Computed properties of Hg4ZnS2Te3 (R3m)

This crystal was built from Cd4ZnS2Te3 (R3m; itself made from CdTe by substitution) by replacing Cd by Hg.

VASP relaxed the cell in PBE, with PBE PAW potentials (S, Zn, Te, Hg), a 450 eV cutoff, Gaussian smearing of 0.02 eV. A copy was also relaxed with the machine-learned potential PET-OMat-S.

Computing times, on virtual CPUs of a shared server
Method | k-points | One run
PBE (VASP) | 6×6×6 | 3.9 min on 1 CPU
SCAN (VASP) | 6×6×6 | 20 min on 6 CPUs
PET-OMat-S | n/a | under 1 s on 1 CPU
One run is the wall time to compute the 10-atom cell from scratch, at fixed geometry with those k-points, plus any analysis of its bands, orbitals and charges, which differs between methods.

The formation energy's elemental references include the S8 molecule.

{"space_group": "R3m (No. 160, hexagonal axes)", "abc_angstrom": [4.454, 4.454, 54.692], "angles": [90, 90, 120], "sites": [["S", "3a", 0, 0, 0.4522], ["S", "3a", 0, 0, 0.8467], ["Zn", "3a", 0, 0, 0.0019], ["Hg", "3a", 0, 0, 0.4052], ["Hg", "3a", 0, 0, 0.7991], ["Hg", "3a", 0, 0, 0.1938], ["Hg", "3a", 0, 0, 0.601], ["Te", "3a", 0, 0, 0.0506], ["Te", "3a", 0, 0, 0.2464], ["Te", "3a", 0, 0, 0.6531]]}

Zn has 4 Te at 2.67 to 2.71 Å.

Formation energy (eV/atom): PBE gives −0.175, PET-OMat-S gives −0.177
Volume per atom (Å³): PBE gives 31.32, PET-OMat-S gives 31.36
Bulk modulus (GPa): PET-OMat-S gives 39

It has no band gap in PBE. The force field Stillinger-Weber disagrees on the volume per atom, giving 28.89 Å³.

At 0 K, PET-OMat-S finds no imaginary vibration in a supercell of 40 atoms.